Relaxed structures: In3Ga2P2Sb3

A uniaxial stress strained In3Ga2P2Sb3 along [0001]. Positive strain is tensile. Indices refer to the conventional cell of the ordered crystal (R3m). The atoms and the rest of the lattice relaxed, so that the only stress is the imposed one.

In3Ga2P2Sb3 (R3m), relaxed in SOGGA (VASP):
{"group": "R3m", "cell": {"a": 4.291, "c": 52.989}, "sites": [["Ga", "3a", 0, 0, 0.2059], ["Ga", "3a", 0, 0, 0.3986], ["In", "3a", 0, 0, 0.5987], ["In", "3a", 0, 0, 0.8014], ["In", "3a", 0, 0, 0.9941], ["P", "3a", 0, 0, 0.5506], ["P", "3a", 0, 0, 0.9466], ["Sb", "3a", 0, 0, 0.1562], ["Sb", "3a", 0, 0, 0.3492], ["Sb", "3a", 0, 0, 0.7487]]}

In3Ga2P2Sb3 (R3m), relaxed in HSE06 (our DFT code):
{"group": "R3m", "cell": {"a": 4.33, "c": 53.398}, "sites": [["Ga", "3a", 0, 0, 0.6014], ["Ga", "3a", 0, 0, 0.7945], ["In", "3a", 0, 0, 0.0055], ["In", "3a", 0, 0, 0.1986], ["In", "3a", 0, 0, 0.4012], ["P", "3a", 0, 0, 0.0531], ["P", "3a", 0, 0, 0.4492], ["Sb", "3a", 0, 0, 0.2514], ["Sb", "3a", 0, 0, 0.6509], ["Sb", "3a", 0, 0, 0.8442]]}

In3Ga2P2Sb3 (R3m), relaxed in LDA (CP2K):
{"group": "R3m", "cell": {"a": 4.278, "c": 52.723}, "sites": [["Ga", "3a", 0, 0, 0.6013], ["Ga", "3a", 0, 0, 0.7943], ["In", "3a", 0, 0, 0.0056], ["In", "3a", 0, 0, 0.1986], ["In", "3a", 0, 0, 0.4012], ["P", "3a", 0, 0, 0.0533], ["P", "3a", 0, 0, 0.4495], ["Sb", "3a", 0, 0, 0.2514], ["Sb", "3a", 0, 0, 0.6508], ["Sb", "3a", 0, 0, 0.8441]]}

In3Ga2P2Sb3 (R3m), -1% uniaxial strain along [0001], relaxed in r2SCAN (our DFT code):
{"group": "R3m", "cell": {"a": 4.342, "c": 52.867}, "sites": [["Ga", "3a", 0, 0, 0.2057], ["Ga", "3a", 0, 0, 0.3988], ["In", "3a", 0, 0, 0.5989], ["In", "3a", 0, 0, 0.8016], ["In", "3a", 0, 0, 0.9946], ["P", "3a", 0, 0, 0.5505], ["P", "3a", 0, 0, 0.9467], ["Sb", "3a", 0, 0, 0.1558], ["Sb", "3a", 0, 0, 0.3491], ["Sb", "3a", 0, 0, 0.7485]]}

In3Ga2P2Sb3 (R3m), -1% uniaxial strain along [0001], relaxed in PBEsol (our DFT code):
{"group": "R3m", "cell": {"a": 4.321, "c": 52.629}, "sites": [["Ga", "3a", 0, 0, 0.2059], ["Ga", "3a", 0, 0, 0.3988], ["In", "3a", 0, 0, 0.5989], ["In", "3a", 0, 0, 0.8016], ["In", "3a", 0, 0, 0.9944], ["P", "3a", 0, 0, 0.5504], ["P", "3a", 0, 0, 0.9465], ["Sb", "3a", 0, 0, 0.1559], ["Sb", "3a", 0, 0, 0.3491], ["Sb", "3a", 0, 0, 0.7485]]}

In3Ga2P2Sb3 (R3m), -1% uniaxial strain along [0001], relaxed in r2SCAN+D4 (our DFT code):
{"group": "R3m", "cell": {"a": 4.324, "c": 52.686}, "sites": [["Ga", "3a", 0, 0, 0.6012], ["Ga", "3a", 0, 0, 0.7943], ["In", "3a", 0, 0, 0.0055], ["In", "3a", 0, 0, 0.1985], ["In", "3a", 0, 0, 0.4011], ["P", "3a", 0, 0, 0.0534], ["P", "3a", 0, 0, 0.4495], ["Sb", "3a", 0, 0, 0.2515], ["Sb", "3a", 0, 0, 0.6509], ["Sb", "3a", 0, 0, 0.8441]]}

In3Ga2P2Sb3 (R3m), -1% uniaxial strain along [0001], relaxed in HSE06 (our DFT code):
{"group": "R3m", "cell": {"a": 4.34, "c": 52.864}, "sites": [["Ga", "3a", 0, 0, 0.6013], ["Ga", "3a", 0, 0, 0.7944], ["In", "3a", 0, 0, 0.0054], ["In", "3a", 0, 0, 0.1985], ["In", "3a", 0, 0, 0.4011], ["P", "3a", 0, 0, 0.0533], ["P", "3a", 0, 0, 0.4494], ["Sb", "3a", 0, 0, 0.2515], ["Sb", "3a", 0, 0, 0.651], ["Sb", "3a", 0, 0, 0.8443]]}

In3Ga2P2Sb3 (R3m), -0.5% uniaxial strain along [0001], relaxed in r2SCAN (our DFT code):
{"group": "R3m", "cell": {"a": 4.337, "c": 53.134}, "sites": [["Ga", "3a", 0, 0, 0.2056], ["Ga", "3a", 0, 0, 0.3987], ["In", "3a", 0, 0, 0.5988], ["In", "3a", 0, 0, 0.8015], ["In", "3a", 0, 0, 0.9945], ["P", "3a", 0, 0, 0.5506], ["P", "3a", 0, 0, 0.9468], ["Sb", "3a", 0, 0, 0.1558], ["Sb", "3a", 0, 0, 0.3491], ["Sb", "3a", 0, 0, 0.7485]]}

In3Ga2P2Sb3 (R3m), -0.5% uniaxial strain along [0001], relaxed in PBEsol (our DFT code):
{"group": "R3m", "cell": {"a": 4.315, "c": 52.895}, "sites": [["Ga", "3a", 0, 0, 0.6013], ["Ga", "3a", 0, 0, 0.7941], ["In", "3a", 0, 0, 0.0057], ["In", "3a", 0, 0, 0.1985], ["In", "3a", 0, 0, 0.4012], ["P", "3a", 0, 0, 0.0534], ["P", "3a", 0, 0, 0.4495], ["Sb", "3a", 0, 0, 0.2514], ["Sb", "3a", 0, 0, 0.6509], ["Sb", "3a", 0, 0, 0.844]]}

In3Ga2P2Sb3 (R3m), -0.5% uniaxial strain along [0001], relaxed in r2SCAN+D4 (our DFT code):
{"group": "R3m", "cell": {"a": 4.318, "c": 52.952}, "sites": [["Ga", "3a", 0, 0, 0.2057], ["Ga", "3a", 0, 0, 0.3987], ["In", "3a", 0, 0, 0.5988], ["In", "3a", 0, 0, 0.8015], ["In", "3a", 0, 0, 0.9945], ["P", "3a", 0, 0, 0.5505], ["P", "3a", 0, 0, 0.9467], ["Sb", "3a", 0, 0, 0.1559], ["Sb", "3a", 0, 0, 0.3492], ["Sb", "3a", 0, 0, 0.7486]]}

In3Ga2P2Sb3 (R3m), -0.5% uniaxial strain along [0001], relaxed in HSE06 (our DFT code):
{"group": "R3m", "cell": {"a": 4.335, "c": 53.131}, "sites": [["Ga", "3a", 0, 0, 0.2056], ["Ga", "3a", 0, 0, 0.3987], ["In", "3a", 0, 0, 0.5989], ["In", "3a", 0, 0, 0.8015], ["In", "3a", 0, 0, 0.9946], ["P", "3a", 0, 0, 0.5507], ["P", "3a", 0, 0, 0.9468], ["Sb", "3a", 0, 0, 0.1557], ["Sb", "3a", 0, 0, 0.3491], ["Sb", "3a", 0, 0, 0.7486]]}

In3Ga2P2Sb3 (R3m), +0.5% uniaxial strain along [0001], relaxed in r2SCAN (our DFT code):
{"group": "R3m", "cell": {"a": 4.327, "c": 53.668}, "sites": [["Ga", "3a", 0, 0, 0.2055], ["Ga", "3a", 0, 0, 0.3986], ["In", "3a", 0, 0, 0.5987], ["In", "3a", 0, 0, 0.8013], ["In", "3a", 0, 0, 0.9944], ["P", "3a", 0, 0, 0.5507], ["P", "3a", 0, 0, 0.9469], ["Sb", "3a", 0, 0, 0.1559], ["Sb", "3a", 0, 0, 0.3493], ["Sb", "3a", 0, 0, 0.7486]]}

In3Ga2P2Sb3 (R3m), +0.5% uniaxial strain along [0001], relaxed in PBEsol (our DFT code):
{"group": "R3m", "cell": {"a": 4.305, "c": 53.426}, "sites": [["Ga", "3a", 0, 0, 0.6014], ["Ga", "3a", 0, 0, 0.7943], ["In", "3a", 0, 0, 0.0058], ["In", "3a", 0, 0, 0.1987], ["In", "3a", 0, 0, 0.4013], ["P", "3a", 0, 0, 0.0532], ["P", "3a", 0, 0, 0.4493], ["Sb", "3a", 0, 0, 0.2513], ["Sb", "3a", 0, 0, 0.6508], ["Sb", "3a", 0, 0, 0.8439]]}

In3Ga2P2Sb3 (R3m), +0.5% uniaxial strain along [0001], relaxed in r2SCAN+D4 (our DFT code):
{"group": "R3m", "cell": {"a": 4.308, "c": 53.484}, "sites": [["Ga", "3a", 0, 0, 0.6014], ["Ga", "3a", 0, 0, 0.7945], ["In", "3a", 0, 0, 0.0056], ["In", "3a", 0, 0, 0.1987], ["In", "3a", 0, 0, 0.4013], ["P", "3a", 0, 0, 0.0531], ["P", "3a", 0, 0, 0.4493], ["Sb", "3a", 0, 0, 0.2513], ["Sb", "3a", 0, 0, 0.6507], ["Sb", "3a", 0, 0, 0.844]]}

In3Ga2P2Sb3 (R3m), +0.5% uniaxial strain along [0001], relaxed in HSE06 (our DFT code):
{"group": "R3m", "cell": {"a": 4.325, "c": 53.665}, "sites": [["Ga", "3a", 0, 0, 0.2055], ["Ga", "3a", 0, 0, 0.3985], ["In", "3a", 0, 0, 0.5988], ["In", "3a", 0, 0, 0.8013], ["In", "3a", 0, 0, 0.9945], ["P", "3a", 0, 0, 0.5508], ["P", "3a", 0, 0, 0.947], ["Sb", "3a", 0, 0, 0.1558], ["Sb", "3a", 0, 0, 0.3492], ["Sb", "3a", 0, 0, 0.7487]]}

In3Ga2P2Sb3 (R3m), +1% uniaxial strain along [0001], relaxed in r2SCAN (our DFT code):
{"group": "R3m", "cell": {"a": 4.322, "c": 53.935}, "sites": [["Ga", "3a", 0, 0, 0.2054], ["Ga", "3a", 0, 0, 0.3985], ["In", "3a", 0, 0, 0.5987], ["In", "3a", 0, 0, 0.8013], ["In", "3a", 0, 0, 0.9944], ["P", "3a", 0, 0, 0.5508], ["P", "3a", 0, 0, 0.947], ["Sb", "3a", 0, 0, 0.156], ["Sb", "3a", 0, 0, 0.3493], ["Sb", "3a", 0, 0, 0.7487]]}

In3Ga2P2Sb3 (R3m), +1% uniaxial strain along [0001], relaxed in PBEsol (our DFT code):
{"group": "R3m", "cell": {"a": 4.299, "c": 53.692}, "sites": [["Ga", "3a", 0, 0, 0.2057], ["Ga", "3a", 0, 0, 0.3985], ["In", "3a", 0, 0, 0.5987], ["In", "3a", 0, 0, 0.8013], ["In", "3a", 0, 0, 0.9942], ["P", "3a", 0, 0, 0.5507], ["P", "3a", 0, 0, 0.9468], ["Sb", "3a", 0, 0, 0.1561], ["Sb", "3a", 0, 0, 0.3493], ["Sb", "3a", 0, 0, 0.7487]]}

In3Ga2P2Sb3 (R3m), +1% uniaxial strain along [0001], relaxed in SOGGA (VASP):
{"group": "R3m", "cell": {"a": 4.281, "c": 53.516}, "sites": [["Ga", "3a", 0, 0, 0.6015], ["Ga", "3a", 0, 0, 0.7942], ["In", "3a", 0, 0, 0.006], ["In", "3a", 0, 0, 0.1988], ["In", "3a", 0, 0, 0.4014], ["P", "3a", 0, 0, 0.0532], ["P", "3a", 0, 0, 0.4493], ["Sb", "3a", 0, 0, 0.2512], ["Sb", "3a", 0, 0, 0.6507], ["Sb", "3a", 0, 0, 0.8437]]}

In3Ga2P2Sb3 (R3m), +1% uniaxial strain along [0001], relaxed in r2SCAN+D4 (our DFT code):
{"group": "R3m", "cell": {"a": 4.303, "c": 53.75}, "sites": [["Ga", "3a", 0, 0, 0.2055], ["Ga", "3a", 0, 0, 0.3985], ["In", "3a", 0, 0, 0.5986], ["In", "3a", 0, 0, 0.8012], ["In", "3a", 0, 0, 0.9943], ["P", "3a", 0, 0, 0.5508], ["P", "3a", 0, 0, 0.947], ["Sb", "3a", 0, 0, 0.1561], ["Sb", "3a", 0, 0, 0.3494], ["Sb", "3a", 0, 0, 0.7487]]}

In3Ga2P2Sb3 (R3m), +1% uniaxial strain along [0001], relaxed in HSE06 (our DFT code):
{"group": "R3m", "cell": {"a": 4.32, "c": 53.932}, "sites": [["Ga", "3a", 0, 0, 0.6015], ["Ga", "3a", 0, 0, 0.7946], ["In", "3a", 0, 0, 0.0056], ["In", "3a", 0, 0, 0.1987], ["In", "3a", 0, 0, 0.4013], ["P", "3a", 0, 0, 0.0529], ["P", "3a", 0, 0, 0.4491], ["Sb", "3a", 0, 0, 0.2513], ["Sb", "3a", 0, 0, 0.6508], ["Sb", "3a", 0, 0, 0.8441]]}

In3Ga2P2Sb3 (R3m), +1% uniaxial strain along [0001], relaxed in LDA (CP2K):
{"group": "R3m", "cell": {"a": 4.268, "c": 53.252}, "sites": [["Ga", "3a", 0, 0, 0.6014], ["Ga", "3a", 0, 0, 0.7945], ["In", "3a", 0, 0, 0.0057], ["In", "3a", 0, 0, 0.1987], ["In", "3a", 0, 0, 0.4013], ["P", "3a", 0, 0, 0.0531], ["P", "3a", 0, 0, 0.4493], ["Sb", "3a", 0, 0, 0.2513], ["Sb", "3a", 0, 0, 0.6507], ["Sb", "3a", 0, 0, 0.844]]}

In3Ga2P2Sb3 (R3m), +1% uniaxial strain along [0001], other dimensions held, relaxed in r2SCAN (our DFT code):
{"group": "R3m", "cell": {"a": 4.332, "c": 53.935}, "sites": [["Ga", "3a", 0, 0, 0.6015], ["Ga", "3a", 0, 0, 0.7946], ["In", "3a", 0, 0, 0.0056], ["In", "3a", 0, 0, 0.1987], ["In", "3a", 0, 0, 0.4013], ["P", "3a", 0, 0, 0.053], ["P", "3a", 0, 0, 0.4492], ["Sb", "3a", 0, 0, 0.2514], ["Sb", "3a", 0, 0, 0.6507], ["Sb", "3a", 0, 0, 0.8441]]}

In3Ga2P2Sb3 (R3m), +1% uniaxial strain along [0001], other dimensions held, relaxed in PBEsol (our DFT code):
{"group": "R3m", "cell": {"a": 4.31, "c": 53.692}, "sites": [["Ga", "3a", 0, 0, 0.2057], ["Ga", "3a", 0, 0, 0.3985], ["In", "3a", 0, 0, 0.5987], ["In", "3a", 0, 0, 0.8013], ["In", "3a", 0, 0, 0.9942], ["P", "3a", 0, 0, 0.5507], ["P", "3a", 0, 0, 0.9468], ["Sb", "3a", 0, 0, 0.1561], ["Sb", "3a", 0, 0, 0.3493], ["Sb", "3a", 0, 0, 0.7487]]}

In3Ga2P2Sb3 (R3m), +1% uniaxial strain along [0001], other dimensions held, relaxed in r2SCAN+D4 (our DFT code):
{"group": "R3m", "cell": {"a": 4.313, "c": 53.75}, "sites": [["Ga", "3a", 0, 0, 0.6015], ["Ga", "3a", 0, 0, 0.7945], ["In", "3a", 0, 0, 0.0056], ["In", "3a", 0, 0, 0.1987], ["In", "3a", 0, 0, 0.4013], ["P", "3a", 0, 0, 0.0531], ["P", "3a", 0, 0, 0.4492], ["Sb", "3a", 0, 0, 0.2513], ["Sb", "3a", 0, 0, 0.6507], ["Sb", "3a", 0, 0, 0.844]]}

In3Ga2P2Sb3 (R3m), +1% uniaxial strain along [0001], other dimensions held, relaxed in HSE06 (our DFT code):
{"group": "R3m", "cell": {"a": 4.33, "c": 53.932}, "sites": [["Ga", "3a", 0, 0, 0.2054], ["Ga", "3a", 0, 0, 0.3985], ["In", "3a", 0, 0, 0.5988], ["In", "3a", 0, 0, 0.8013], ["In", "3a", 0, 0, 0.9944], ["P", "3a", 0, 0, 0.5509], ["P", "3a", 0, 0, 0.9471], ["Sb", "3a", 0, 0, 0.1558], ["Sb", "3a", 0, 0, 0.3492], ["Sb", "3a", 0, 0, 0.7487]]}
